Computed properties of AgZnGa (P3m1)

The starting structure is a calculated one from the Alexandria database (agm001266442).

We optimised the atoms and lattice with plane-wave r2SCAN in our DFT code, keeping the symmetry. We then ran the hybrid HSE06 (our DFT code) on the result. For comparison we relaxed it with PBEsol (our DFT code) and the machine-learned potential PET-OMat-S.

Computing times, on virtual CPUs of a shared AMD EPYC server
Method | k-points | One run
r2SCAN (our DFT code) | 14×14×6 | 35 s on 1 CPU
r2SCAN (VASP) | 14×14×6 | not given
PBEsol (our DFT code) | 14×14×6 | 21 s on 1 CPU
r2SCAN+D3(BJ)-ATM (our DFT code) | 14×14×6 | 25 s on 1 CPU
OFR2 (VASP) | 14×14×6 | not given
HSE06 (our DFT code) | 13×13×6 | 49 s on 4 CPUs
PET-OMat-S | n/a | under 1 s on 1 CPU
One run is the wall time to compute the 3-atom cell from scratch, at fixed geometry with those k-points, plus any analysis of its bands, orbitals and charges, which differs between methods.

The Fermi velocity is from interpolated bands, which at times puts it 10 to 20% too low. HSE06 tends to make a metal's bands too wide and its moments too large, so a GGA is often nearer to measurement. The density of states is a broadened average over interpolated bands, and can be 20% or more from the value at the Fermi level itself.

data_AgZnGa
_symmetry_space_group_name_H-M 'P3m1'
_symmetry_Int_Tables_number 156
_cell_length_a 2.941
_cell_length_b 2.941
_cell_length_c 6.509
_cell_angle_alpha 90
_cell_angle_beta 90
_cell_angle_gamma 120
loop_
_atom_site_label
_atom_site_fract_x
_atom_site_fract_y
_atom_site_fract_z
Zn1 0.6667 0.3333 0.6688
Ga1 0.3333 0.6667 0.3449
Ag1 0 0 0

Property | r2SCAN | HSE06 | PBEsol | PET-OMat-S
Formation energy (eV/atom) | 0.039 | n/a | −0.015 | −0.011
Volume per atom (Å³) | 16.25 | n/a | 15.91 | 16.96
Bulk modulus (GPa) | n/a | n/a | 90 | n/a
Density of states at E_F (states/eV per atom) | 0.30 | 0.24 | 0.32 | n/a
Highest phonon at Γ (cm⁻¹) | n/a | n/a | 194 | 167
Mean Fermi velocity (10⁵ m/s) | 10.7 | 13.0 | 10.1 | n/a

It has no band gap in r2SCAN. It has none in HSE06 either.

At 0 K, PBEsol finds no imaginary vibration at the zone centre, though PET-OMat-S finds almost no stiffness against one strain. In r2SCAN it is unstable against its elements.